Trigonal GdGa2AlO6 from first principles

This crystal was derived from InGa2AlO6 (R3; itself made from Ga2O3 by substitution) by replacing In by Gd.

PBEsol: plane-wave DFT (VASP), gave the structure
MACE-MPA-0: machine-learned potential, relaxed for itself

Computing times, on virtual CPUs of a shared server
Method | k-points | One run
PBEsol (VASP) | 6×6×6 | 6.5 min on 2 CPUs
MACE-MPA-0 | n/a | under 1 s on 1 CPU
One run is the wall time to compute the 10-atom cell from scratch, at fixed geometry with those k-points, plus any analysis of its bands, orbitals and charges, which differs between methods.

PBEsol: The 4f electrons are frozen in the core as in Lu3+, so there are no 4f levels or moments; without U the 4f levels lie too near the Fermi level. The spins were started parallel, and another order may lie lower.

The crystal is trigonal (R3). Its primitive cell in fractional coordinates:
a, b, c = 5.405, 5.405, 5.405 Å; α, β, γ = 56.8°, 56.8°, 56.8°
O 0.9286 0.491 0.3274
O 0.3274 0.9286 0.491
O 0.491 0.3274 0.9286
O 0.0379 0.4242 0.7603
O 0.4242 0.7603 0.0379
O 0.7603 0.0379 0.4242
Al 0.6528 0.6528 0.6528
Ga 0.1432 0.1432 0.1432
Ga 0.3531 0.3531 0.3531
Gd 0.8814 0.8814 0.8814

Gd has 6 O at 2.20 to 2.48 Å; Al has 6 O at 1.86 to 1.98 Å; Ga has 6 O at 1.95 to 2.07 Å.

Property | PBEsol | MACE-MPA-0
Band gap (eV) | 3.23 | n/a
Formation energy (eV/atom) | −2.605 | −2.633
Spin moment per atom (μB) | 0.70 | n/a
Volume per atom (Å³) | 10.34 | 10.66
Bulk modulus (GPa) | n/a | 163
Harmonic-mean electron mass (m_e) | 0.332 | n/a

In PBEsol the valence edge is mainly O p; the conduction edge is mainly Ga s and O s.

At 0 K, MACE-MPA-0 finds no imaginary vibration in a supercell of 80 atoms.